Relaxed structures: Ta8Co

Biaxial strain was applied to Ta8Co in the (001) plane. Positive strain is tensile. The atoms and the rest of the lattice relaxed, so that the only stress is the imposed one.

Ta8Co (I4/mmm), relaxed in PBEsol:
{"group": "I4/mmm", "cell": {"a": 9.574, "c": 3.295}, "sites": [["Co", "2a", 0, 0, 0], ["Ta", "8h", 0.1616, 0.1616, 0.5], ["Ta", "8i", 0, 0.3304, 0]]}

Ta8Co (I4/mmm), relaxed in r2SCAN+rVV10:
{"group": "I4/mmm", "cell": {"a": 9.603, "c": 3.308}, "sites": [["Co", "2a", 0, 0, 0], ["Ta", "8h", 0.1615, 0.1615, 0.5], ["Ta", "8i", 0, 0.3307, 0]]}

Ta8Co (I4/mmm), relaxed in HSE06:
{"group": "I4/mmm", "cell": {"a": 9.635, "c": 3.324}, "sites": [["Co", "2a", 0, 0, 0], ["Ta", "8h", 0.1616, 0.1616, 0.5], ["Ta", "8i", 0, 0.3314, 0]]}

Ta8Co (I4/mmm), -1% biaxial strain in the (001) plane, relaxed in r2SCAN:
{"group": "I4/mmm", "cell": {"a": 9.536, "c": 3.356}, "sites": [["Co", "2a", 0, 0, 0], ["Ta", "8h", 0.1615, 0.1615, 0.5], ["Ta", "8i", 0, 0.3307, 0]]}

Ta8Co (I4/mmm), -1% biaxial strain in the (001) plane, relaxed in PBEsol:
{"group": "I4/mmm", "cell": {"a": 9.478, "c": 3.333}, "sites": [["Co", "2a", 0, 0, 0], ["Ta", "8h", 0.1616, 0.1616, 0.5], ["Ta", "8i", 0, 0.3305, 0]]}

Ta8Co (I4/mmm), -1% biaxial strain in the (001) plane, relaxed in r2SCAN+rVV10:
{"group": "I4/mmm", "cell": {"a": 9.507, "c": 3.345}, "sites": [["Co", "2a", 0, 0, 0], ["Ta", "8h", 0.1615, 0.1615, 0.5], ["Ta", "8i", 0, 0.3307, 0]]}

Ta8Co (I4/mmm), -1% biaxial strain in the (001) plane, relaxed in HSE06:
{"group": "I4/mmm", "cell": {"a": 9.539, "c": 3.359}, "sites": [["Co", "2a", 0, 0, 0], ["Ta", "8h", 0.1615, 0.1615, 0.5], ["Ta", "8i", 0, 0.3311, 0]]}

Ta8Co (I4/mmm), -2% biaxial strain in the (001) plane, relaxed in r2SCAN:
{"group": "I4/mmm", "cell": {"a": 9.439, "c": 3.392}, "sites": [["Co", "2a", 0, 0, 0], ["Ta", "8h", 0.1615, 0.1615, 0.5], ["Ta", "8i", 0, 0.3306, 0]]}

Ta8Co (I4/mmm), -2% biaxial strain in the (001) plane, relaxed in PBEsol:
{"group": "I4/mmm", "cell": {"a": 9.382, "c": 3.37}, "sites": [["Co", "2a", 0, 0, 0], ["Ta", "8h", 0.1616, 0.1616, 0.5], ["Ta", "8i", 0, 0.3305, 0]]}

Ta8Co (I4/mmm), -2% biaxial strain in the (001) plane, relaxed in r2SCAN+rVV10:
{"group": "I4/mmm", "cell": {"a": 9.411, "c": 3.381}, "sites": [["Co", "2a", 0, 0, 0], ["Ta", "8h", 0.1614, 0.1614, 0.5], ["Ta", "8i", 0, 0.3306, 0]]}

Ta8Co (I4/mmm), -2% biaxial strain in the (001) plane, relaxed in HSE06:
{"group": "I4/mmm", "cell": {"a": 9.442, "c": 3.392}, "sites": [["Co", "2a", 0, 0, 0], ["Ta", "8h", 0.1615, 0.1615, 0.5], ["Ta", "8i", 0, 0.3309, 0]]}

Ta8Co (I4/mmm), -3% biaxial strain in the (001) plane, relaxed in r2SCAN:
{"group": "I4/mmm", "cell": {"a": 9.343, "c": 3.43}, "sites": [["Co", "2a", 0, 0, 0], ["Ta", "8h", 0.1614, 0.1614, 0.5], ["Ta", "8i", 0, 0.3305, 0]]}

Ta8Co (I4/mmm), -3% biaxial strain in the (001) plane, relaxed in PBEsol:
{"group": "I4/mmm", "cell": {"a": 9.286, "c": 3.41}, "sites": [["Co", "2a", 0, 0, 0], ["Ta", "8h", 0.1616, 0.1616, 0.5], ["Ta", "8i", 0, 0.3305, 0]]}

Ta8Co (I4/mmm), -3% biaxial strain in the (001) plane, relaxed in r2SCAN+rVV10:
{"group": "I4/mmm", "cell": {"a": 9.315, "c": 3.419}, "sites": [["Co", "2a", 0, 0, 0], ["Ta", "8h", 0.1614, 0.1614, 0.5], ["Ta", "8i", 0, 0.3305, 0]]}

Ta8Co (I4/mmm), -3% biaxial strain in the (001) plane, relaxed in HSE06:
{"group": "I4/mmm", "cell": {"a": 9.346, "c": 3.428}, "sites": [["Co", "2a", 0, 0, 0], ["Ta", "8h", 0.1615, 0.1615, 0.5], ["Ta", "8i", 0, 0.3308, 0]]}

Ta8Co (I4/mmm), -3% biaxial strain in the (001) plane, other dimensions held, relaxed in r2SCAN:
{"group": "I4/mmm", "cell": {"a": 9.343, "c": 3.319}, "sites": [["Co", "2a", 0, 0, 0], ["Ta", "8h", 0.1613, 0.1613, 0.5], ["Ta", "8i", 0, 0.3306, 0]]}

Ta8Co (I4/mmm), -3% biaxial strain in the (001) plane, other dimensions held, relaxed in PBEsol:
{"group": "I4/mmm", "cell": {"a": 9.286, "c": 3.295}, "sites": [["Co", "2a", 0, 0, 0], ["Ta", "8h", 0.1614, 0.1614, 0.5], ["Ta", "8i", 0, 0.3304, 0]]}

Ta8Co (I4/mmm), -3% biaxial strain in the (001) plane, other dimensions held, relaxed in r2SCAN+rVV10:
{"group": "I4/mmm", "cell": {"a": 9.315, "c": 3.308}, "sites": [["Co", "2a", 0, 0, 0], ["Ta", "8h", 0.1612, 0.1612, 0.5], ["Ta", "8i", 0, 0.3306, 0]]}

Ta8Co (I4/mmm), -3% biaxial strain in the (001) plane, other dimensions held, relaxed in HSE06:
{"group": "I4/mmm", "cell": {"a": 9.346, "c": 3.323}, "sites": [["Co", "2a", 0, 0, 0], ["Ta", "8h", 0.1613, 0.1613, 0.5], ["Ta", "8i", 0, 0.3309, 0]]}
